NiPdCu4Zn6 (I4/mmm)

NiPdCu4Zn6 was built from NiCu2Zn3 (P4/mmm) by replacing 50% of the Ni by Pd in an ordered pattern.

r2SCAN: meta-GGA DFT (our DFT code), gave the structure
HSE06: hybrid DFT (our DFT code), at the r2SCAN geometry

Computing times, on virtual CPUs of a shared AMD EPYC server
Method | k-points | One run
r2SCAN (our DFT code) | 8×8×8 | 1.8 min on 1 CPU
r2SCAN (VASP) | 8×8×8 | not given
MS-PBEl (VASP) | 8×8×8 | not given
revTPSS (VASP) | 8×8×8 | not given
HSE06 (our DFT code) | 8×8×8 | 95 s on 16 CPUs
One run is the wall time to compute the 12-atom cell from scratch, at fixed geometry with those k-points, plus any analysis of its bands, orbitals and charges, which differs between methods.

The properties listed below are for a state with no moment on Ni. HSE06 tends to make a metal's bands too wide and its moments too large, so a GGA is often nearer to measurement. The density of states is a broadened average over interpolated bands, and can be 20% or more from the value at the Fermi level itself.

{"space_group": "I4/mmm (No. 139)", "abc_angstrom": [4.111, 4.111, 17.882], "angles": [90, 90, 90], "sites": [["Pd", "2a", 0, 0, 0], ["Ni", "2b", 0, 0, 0.5], ["Cu", "4e", 0, 0, 0.1676], ["Cu", "4e", 0, 0, 0.3335], ["Zn", "4d", 0, 0.5, 0.25], ["Zn", "8g", 0, 0.5, 0.0849]]}

Property | r2SCAN | HSE06
Formation energy (eV/atom) | −0.188 | n/a
Volume per atom (Å³) | 12.59 | n/a
Density of states within 0.4 eV of E_F (states/eV per atom) | 0.32 | 0.26

It has no band gap in r2SCAN. It has none in HSE06 either. The machine-learned potential PET-OMat-S has no result, as it relaxes the crystal to another structure.

At 0 K, PBEsol in our DFT code finds almost no stiffness against one strain.